Crystal record: Zr2Co6Cu6P7 (Pm)

The starting structure is that of Zr2Ni12P7 (P-6), with Ni replaced by equal parts of Co and Cu in one ordered arrangement.

Method
The DFT code relaxed the cell in PBE, with the DFT code's soft PAW datasets, plane waves to 420 eV, Gaussian smearing of 0.1 eV. That geometry also served for r2SCAN. A copy was also relaxed with the machine-learned potential PET-OMat-S.

Computing times, on virtual CPUs of a shared Intel Xeon (Granite Rapids) server
Method | k-points | One run
PBE | 4×9×4 | 3.7 min on 16 CPUs
r2SCAN | 4×9×4 | 7.2 min on 8 CPUs
PET-OMat-S | n/a | under 1 s on 1 CPU
One run is the wall time to compute the 21-atom cell from scratch, at fixed geometry with those k-points, plus any analysis of its bands, orbitals and charges, which differs between methods.

The density of states is a broadened average over interpolated bands, and can be 20% or more from the value at the Fermi level itself. The formation energy's elemental references include orthorhombic P. The spins were started parallel, and another order may lie lower.

Structure
The crystal is monoclinic (Pm). Its primitive cell in extended XYZ format, in Å:
21
Lattice="9.1546 0 0.0148 0 3.5831 0 -4.5646 0 7.9663" pbc="T T T"
P -0.123 0 5.486
P 3.41 0 6.252
P 5.903 1.792 4.382
P 2.475 1.792 3.092
P 5.308 1.792 0.74
P -2.401 0 7.464
P -0.756 0 2.006
Co 5.521 0 5.692
Co -1.612 1.792 6.009
Co -0.16 0 7.655
Co 6.877 1.792 2.243
Co 3.736 1.792 5.005
Co 0.186 1.792 3.164
Cu 1.491 1.792 6.46
Cu 6.882 0 0.32
Cu -1.764 0 4.005
Cu 1.852 0 4.467
Cu 2.984 1.792 0.821
Cu 1.537 0 1.805
Zr 4.517 0 2.775
Zr -4.528 1.792 7.935

Properties
Formation energy (eV/atom): PBE gives −0.493, PET-OMat-S gives −0.494
Bulk modulus (GPa): PET-OMat-S gives 145
Density of states within 0.4 eV of E_F (states/eV per atom): PBE gives 0.56, r2SCAN gives 0.47

Stability
At 0 K, PET-OMat-S finds no imaginary vibration in a supercell of 42 atoms.